Relaxed structures: Cd5HgS6

In Cd5HgS6, a fraction x of the Cd atoms was replaced by Zn. Every composition used one cell of 12 atoms with 5 of these sites, and the atoms and the lattice relaxed.

Cd5HgS6 (Pm), relaxed in SCAN (VASP):
{"group": "Pm", "cell": {"a": 7.183, "b": 4.149, "c": 10.179, "beta": 90.14}, "sites": [["Cd", "1a", 0.0034, 0, 0.9982], ["Cd", "1a", 0.333, 0, 0.6644], ["Cd", "1a", 0.6647, 0, 0.3341], ["Cd", "1b", 0.163, 0.5, 0.3335], ["Cd", "1b", 0.8326, 0.5, 0.6688], ["Hg", "1b", 0.5021, 0.5, 0.0002], ["S", "1a", 0.0011, 0, 0.7497], ["S", "1a", 0.3316, 0, 0.4155], ["S", "1a", 0.6716, 0, 0.0846], ["S", "1b", 0.1667, 0.5, 0.084], ["S", "1b", 0.4988, 0.5, 0.7487], ["S", "1b", 0.8315, 0.5, 0.4184]]}

Cd5HgS6 (Pm), relaxed in MS2 (GPAW):
{"group": "Pm", "cell": {"a": 7.203, "b": 4.163, "c": 10.189, "beta": 90.02}, "sites": [["Cd", "1a", 0.0008, 0, 0.9993], ["Cd", "1a", 0.3324, 0, 0.6658], ["Cd", "1a", 0.6669, 0, 0.335], ["Cd", "1b", 0.1665, 0.5, 0.3337], ["Cd", "1b", 0.8342, 0.5, 0.667], ["Hg", "1b", 0.4995, 0.5, 0.9994], ["S", "1a", 0, 0, 0.75], ["S", "1a", 0.3329, 0, 0.416], ["S", "1a", 0.6699, 0, 0.0855], ["S", "1b", 0.1635, 0.5, 0.0841], ["S", "1b", 0.4997, 0.5, 0.7469], ["S", "1b", 0.8336, 0.5, 0.4173]]}

Cd5HgS6 (Pm), relaxed in rev-vdW-DF2 (CP2K):
{"group": "Pm", "cell": {"a": 7.261, "b": 4.196, "c": 10.272, "beta": 90.03}, "sites": [["Cd", "1a", 0.0011, 0, 0.9991], ["Cd", "1a", 0.3325, 0, 0.6661], ["Cd", "1a", 0.6666, 0, 0.3349], ["Cd", "1b", 0.1666, 0.5, 0.3336], ["Cd", "1b", 0.834, 0.5, 0.6668], ["Hg", "1b", 0.4997, 0.5, 0.9996], ["S", "1a", 0.3328, 0, 0.4162], ["S", "1a", 0.6701, 0, 0.0855], ["S", "1a", 0.9999, 0, 0.7499], ["S", "1b", 0.1635, 0.5, 0.0841], ["S", "1b", 0.4997, 0.5, 0.7471], ["S", "1b", 0.8335, 0.5, 0.4172]]}

ZnCd4HgS6 (Pm), relaxed in rev-vdW-DF2 (CP2K):
{"group": "Pm", "cell": {"a": 7.176, "b": 4.125, "c": 10.131, "beta": 90.22}, "sites": [["Cd", "1a", 0.3276, 0, 0.3365], ["Cd", "1a", 0.6719, 0, 0.6658], ["Cd", "1b", 0.1642, 0.5, 0.677], ["Cd", "1b", 0.8403, 0.5, 0.3237], ["Hg", "1b", 0.4953, 0.5, 0.0003], ["S", "1a", 0.003, 0, 0.2312], ["S", "1a", 0.3326, 0, 0.5895], ["S", "1a", 0.6858, 0, 0.9185], ["S", "1b", 0.1449, 0.5, 0.9291], ["S", "1b", 0.4992, 0.5, 0.255], ["S", "1b", 0.8379, 0.5, 0.5764], ["Zn", "1a", 0.9973, 0, 0.997]]}

Zn3Cd2HgS6 (Pm), relaxed in MS2 (GPAW):
{"group": "Pm", "cell": {"a": 6.96, "b": 3.96, "c": 9.769, "beta": 91.21}, "sites": [["Cd", "1b", 0.1668, 0.5, 0.6668], ["Cd", "1b", 0.8332, 0.5, 0.3326], ["Hg", "1b", 0.5001, 0.5, 0.0006], ["S", "1a", 0.0164, 0, 0.2416], ["S", "1a", 0.35, 0, 0.5757], ["S", "1a", 0.6877, 0, 0.9057], ["S", "1b", 0.1469, 0.5, 0.9248], ["S", "1b", 0.4818, 0.5, 0.2615], ["S", "1b", 0.817, 0.5, 0.5908], ["Zn", "1a", 0.001, 0, 0.0007], ["Zn", "1a", 0.3318, 0, 0.3344], ["Zn", "1a", 0.6673, 0, 0.6649]]}

Zn5HgS6 (Pm), relaxed in MS2 (GPAW):
{"group": "Pm", "cell": {"a": 6.722, "b": 3.862, "c": 9.523, "beta": 90.19}, "sites": [["Hg", "1b", 0.4975, 0.5, 0.0067], ["S", "1a", 0.0011, 0, 0.2473], ["S", "1a", 0.3315, 0, 0.589], ["S", "1a", 0.6872, 0, 0.8998], ["S", "1b", 0.1472, 0.5, 0.9115], ["S", "1b", 0.4985, 0.5, 0.2716], ["S", "1b", 0.8371, 0.5, 0.5771], ["Zn", "1a", 0.0004, 0, 0.9997], ["Zn", "1a", 0.3268, 0, 0.3428], ["Zn", "1a", 0.6705, 0, 0.6559], ["Zn", "1b", 0.1638, 0.5, 0.6665], ["Zn", "1b", 0.8385, 0.5, 0.3321]]}
